Relaxed structures: Zr2Ir2GaAl

In Zr2Ir2GaAl, every Ga atom was replaced by In or Sn. Each began in the structure of Zr2Ir2GaAl, and the atoms and the lattice relaxed within its symmetry.

Zr2Ir2GaAl (P-6m2), relaxed in PBEsol (GPAW) (doubtful: it relaxed to a cell whose proportions differ from the given one's by over 8%):
{"group": "P-6m2", "cell": {"a": 4.447, "c": 5.748}, "sites": [["Al", "1e", "2/3", "1/3", 0], ["Ga", "1d", "1/3", "2/3", 0.5], ["Ir", "1c", "1/3", "2/3", 0], ["Ir", "1f", "2/3", "1/3", 0.5], ["Zr", "2g", 0, 0, 0.2524]]}

Zr2Ir2GaAl (P-6m2), relaxed in AM05 (VASP) (doubtful: it relaxed to a cell whose proportions differ from the given one's by over 8%):
{"group": "P-6m2", "cell": {"a": 4.438, "c": 5.762}, "sites": [["Al", "1e", "2/3", "1/3", 0], ["Ga", "1d", "1/3", "2/3", 0.5], ["Ir", "1c", "1/3", "2/3", 0], ["Ir", "1f", "2/3", "1/3", 0.5], ["Zr", "2g", 0, 0, 0.2526]]}

Zr2Ir2InAl (P-6m2), unstable to distortion according to a learned potential, relaxed in PBEsol (GPAW):
{"group": "P-6m2", "cell": {"a": 4.584, "c": 5.672}, "sites": [["Al", "1c", "1/3", "2/3", 0], ["In", "1b", 0, 0, 0.5], ["Ir", "1a", 0, 0, 0], ["Ir", "1d", "1/3", "2/3", 0.5], ["Zr", "2i", "2/3", "1/3", 0.247]]}

Zr2Ir2InAl (P-6m2), unstable to distortion according to a learned potential, relaxed in AM05 (VASP):
{"group": "P-6m2", "cell": {"a": 4.582, "c": 5.676}, "sites": [["Al", "1e", "2/3", "1/3", 0], ["In", "1d", "1/3", "2/3", 0.5], ["Ir", "1c", "1/3", "2/3", 0], ["Ir", "1f", "2/3", "1/3", 0.5], ["Zr", "2g", 0, 0, 0.2468]]}

Zr2Ir2SnAl (P-6m2), unstable to distortion according to a learned potential, relaxed in PBEsol (GPAW):
{"group": "P-6m2", "cell": {"a": 4.578, "c": 5.72}, "sites": [["Al", "1e", "2/3", "1/3", 0], ["Ir", "1c", "1/3", "2/3", 0], ["Ir", "1f", "2/3", "1/3", 0.5], ["Sn", "1d", "1/3", "2/3", 0.5], ["Zr", "2g", 0, 0, 0.2445]]}

Zr2Ir2SnAl (P-6m2), unstable to distortion according to a learned potential, relaxed in AM05 (VASP):
{"group": "P-6m2", "cell": {"a": 4.576, "c": 5.719}, "sites": [["Al", "1e", "2/3", "1/3", 0], ["Ir", "1c", "1/3", "2/3", 0], ["Ir", "1f", "2/3", "1/3", 0.5], ["Sn", "1d", "1/3", "2/3", 0.5], ["Zr", "2g", 0, 0, 0.2445]]}

Zr2Ir2SnAl (P-6m2), held on the lattice of Zr2Ir2GaAl, relaxed in r2SCAN (VASP) (doubtful):
{"group": "P-6m2", "cell": {"a": 4.383, "c": 6.159}, "sites": [["Al", "1e", "2/3", "1/3", 0], ["Ir", "1c", "1/3", "2/3", 0], ["Ir", "1f", "2/3", "1/3", 0.5], ["Sn", "1d", "1/3", "2/3", 0.5], ["Zr", "2g", 0, 0, 0.2424]]}

Zr2Ir2SnAl (P-6m2), held on the lattice of Zr2Ir2GaAl, relaxed in PBEsol (GPAW) (doubtful: it relaxed to a cell whose proportions differ from the given one's by over 8%):
{"group": "P-6m2", "cell": {"a": 4.447, "c": 5.748}, "sites": [["Al", "1e", "2/3", "1/3", 0], ["Ir", "1c", "1/3", "2/3", 0], ["Ir", "1f", "2/3", "1/3", 0.5], ["Sn", "1d", "1/3", "2/3", 0.5], ["Zr", "2g", 0, 0, 0.2438]]}

Zr2Ir2SnAl (P-6m2), held on the lattice of Zr2Ir2GaAl, relaxed in AM05 (VASP) (doubtful: it relaxed to a cell whose proportions differ from the given one's by over 8%):
{"group": "P-6m2", "cell": {"a": 4.438, "c": 5.762}, "sites": [["Al", "1e", "2/3", "1/3", 0], ["Ir", "1c", "1/3", "2/3", 0], ["Ir", "1f", "2/3", "1/3", 0.5], ["Sn", "1d", "1/3", "2/3", 0.5], ["Zr", "2g", 0, 0, 0.2437]]}
